Relaxed structures: VPt3

In VPt3, one V atom in 8 was replaced by Cr, Mn or Hf. All runs used one cell of 32 atoms, in which the atoms and the lattice relaxed.

Cr substituting for V in VPt3 (Pm-3m), 1 in 8, spin-polarized, relaxed in r2SCAN:
{"group": "Pm-3m", "cell": {"a": 7.795}, "sites": [["Cr", "1a", 0, 0, 0], ["Pt", "12i", 0, 0.2514, 0.2514], ["Pt", "12j", 0.2502, 0.2502, 0.5], ["V", "1b", 0.5, 0.5, 0.5], ["V", "3c", 0, 0.5, 0.5], ["V", "3d", 0, 0, 0.5]]}

Cr substituting for V in VPt3 (Pm-3m), 1 in 8, spin-polarized, relaxed in PBEsol:
{"group": "Pm-3m", "cell": {"a": 7.737}, "sites": [["Cr", "1a", 0, 0, 0], ["Pt", "12i", 0, 0.2515, 0.2515], ["Pt", "12j", 0.2501, 0.2501, 0.5], ["V", "1b", 0.5, 0.5, 0.5], ["V", "3c", 0, 0.5, 0.5], ["V", "3d", 0, 0, 0.5]]}

Mn substituting for V in VPt3 (Pm-3m), 1 in 8, spin-polarized, relaxed in r2SCAN:
{"group": "Pm-3m", "cell": {"a": 7.796}, "sites": [["Mn", "1a", 0, 0, 0], ["Pt", "12i", 0, 0.252, 0.252], ["Pt", "12j", 0.2503, 0.2503, 0.5], ["V", "1b", 0.5, 0.5, 0.5], ["V", "3c", 0, 0.5, 0.5], ["V", "3d", 0, 0, 0.5]]}

Mn substituting for V in VPt3 (Pm-3m), 1 in 8, spin-polarized, relaxed in PBEsol:
{"group": "Pm-3m", "cell": {"a": 7.738}, "sites": [["Mn", "1a", 0, 0, 0], ["Pt", "12i", 0, 0.2521, 0.2521], ["Pt", "12j", 0.2501, 0.2501, 0.5], ["V", "1b", 0.5, 0.5, 0.5], ["V", "3c", 0, 0.5, 0.5], ["V", "3d", 0, 0, 0.5]]}

Hf substituting for V in VPt3 (Pm-3m), 1 in 8, spin-polarized, relaxed in r2SCAN:
{"group": "Pm-3m", "cell": {"a": 7.829}, "sites": [["Hf", "1a", 0, 0, 0], ["Pt", "12i", 0, 0.2524, 0.2524], ["Pt", "12j", 0.2507, 0.2507, 0.5], ["V", "1b", 0.5, 0.5, 0.5], ["V", "3c", 0, 0.5, 0.5], ["V", "3d", 0, 0, 0.5]]}

Hf substituting for V in VPt3 (Pm-3m), 1 in 8, spin-polarized, relaxed in PBEsol:
{"group": "Pm-3m", "cell": {"a": 7.771}, "sites": [["Hf", "1a", 0, 0, 0], ["Pt", "12i", 0, 0.2532, 0.2532], ["Pt", "12j", 0.2507, 0.2507, 0.5], ["V", "1b", 0.5, 0.5, 0.5], ["V", "3c", 0, 0.5, 0.5], ["V", "3d", 0, 0, 0.5]]}
